Relaxed structures: TiP

Films of TiP with (11-20) faces were cut to different thicknesses. Each has the bulk's composition, and bare surfaces. The in-plane lattice was held at the bulk's, and all atoms relaxed.

The (11-20) surface of TiP (P63/mmc), 3.5 Å film, relaxed in PBEsol (GPAW):
16
Lattice="11.6173 0 0 0 5.9886 0 0 0 14.7267" pbc="T T F"
P 2.904 0.182 6.222
P 0 2.994 6.216
P 5.809 2.994 6.216
P 8.713 5.807 6.222
Ti 7.258 1.405 7.255
Ti 10.168 1.405 7.255
Ti 1.449 4.584 7.255
Ti 4.359 4.584 7.255
Ti 1.449 1.589 7.472
Ti 4.359 1.589 7.472
Ti 7.258 4.399 7.472
Ti 10.168 4.399 7.472
P 0 0 8.511
P 5.809 0 8.511
P 8.713 2.812 8.504
P 2.904 3.176 8.504

The (11-20) surface of TiP (P63/mmc), 5.2 Å film, relaxed in PBEsol (GPAW):
24
Lattice="11.6173 0 0 0 5.9886 0 0 0 16.4534" pbc="T T F"
P 0 2.994 6.294
P 5.809 2.994 6.294
P 2.904 0.764 6.497
P 8.713 5.224 6.497
Ti 7.177 1.083 6.722
Ti 10.249 1.083 6.722
Ti 1.368 4.905 6.722
Ti 4.44 4.905 6.722
P 0 0 8.227
P 5.809 0 8.227
Ti 1.383 1.913 8.227
Ti 4.426 1.913 8.227
P 8.713 2.126 8.227
P 2.904 3.863 8.227
Ti 7.192 4.075 8.227
Ti 10.234 4.075 8.227
Ti 7.177 1.083 9.731
Ti 10.249 1.083 9.731
Ti 1.368 4.905 9.731
Ti 4.44 4.905 9.731
P 2.904 0.764 9.956
P 8.713 5.224 9.956
P 0 2.994 10.16
P 5.809 2.994 10.16

The (11-20) surface of TiP (P63/mmc), 6.9 Å film, relaxed in PBEsol (GPAW):
32
Lattice="11.6173 0 0 0 5.9886 0 0 0 18.1801" pbc="T T F"
P 0 2.994 6.254
P 5.809 2.994 6.254
P 2.904 0.729 6.487
P 8.713 5.26 6.487
Ti 7.171 1.089 6.814
Ti 10.255 1.089 6.814
Ti 1.362 4.9 6.814
Ti 4.447 4.9 6.814
Ti 1.382 1.953 8.082
Ti 4.427 1.953 8.082
Ti 7.19 4.035 8.082
Ti 10.236 4.035 8.082
P 0 0 8.349
P 5.809 0 8.349
P 8.713 2.072 8.319
P 2.904 3.916 8.319
P 0 2.994 9.831
P 5.809 2.994 9.831
P 2.904 0.922 9.861
P 8.713 5.067 9.861
Ti 7.19 1.041 10.098
Ti 10.236 1.041 10.098
Ti 1.382 4.947 10.098
Ti 4.427 4.947 10.098
Ti 1.362 1.906 11.366
Ti 4.447 1.906 11.366
Ti 7.171 4.083 11.366
Ti 10.255 4.083 11.366
P 8.713 2.265 11.693
P 2.904 3.723 11.693
P 0 0 11.926
P 5.809 0 11.926

The (11-20) surface of TiP (P63/mmc), 8.6 Å film, relaxed in PBEsol (GPAW):
40
Lattice="11.6173 0 0 0 5.9886 0 0 0 19.9068" pbc="T T F"
P 0 2.994 6.277
P 5.809 2.994 6.277
P 2.904 0.773 6.478
P 8.713 5.215 6.478
Ti 7.209 1.096 6.756
Ti 10.217 1.096 6.756
Ti 1.401 4.893 6.756
Ti 4.408 4.893 6.756
Ti 1.375 1.941 8.129
Ti 4.434 1.941 8.129
Ti 7.184 4.047 8.129
Ti 10.242 4.047 8.129
P 0 0 8.24
P 5.809 0 8.24
P 8.713 2.089 8.308
P 2.904 3.9 8.308
P 2.904 1.011 9.953
Ti 7.152 0.996 9.953
Ti 10.274 0.996 9.953
P 0 2.994 9.953
P 5.809 2.994 9.953
Ti 1.343 4.993 9.953
Ti 4.466 4.993 9.953
P 8.713 4.977 9.953
P 8.713 2.089 11.598
P 2.904 3.9 11.598
P 0 0 11.667
P 5.809 0 11.667
Ti 1.375 1.941 11.778
Ti 4.434 1.941 11.778
Ti 7.184 4.047 11.778
Ti 10.242 4.047 11.778
Ti 7.209 1.096 13.151
Ti 10.217 1.096 13.151
Ti 1.401 4.893 13.151
Ti 4.408 4.893 13.151
P 2.904 0.773 13.428
P 8.713 5.215 13.428
P 0 2.994 13.63
P 5.809 2.994 13.63
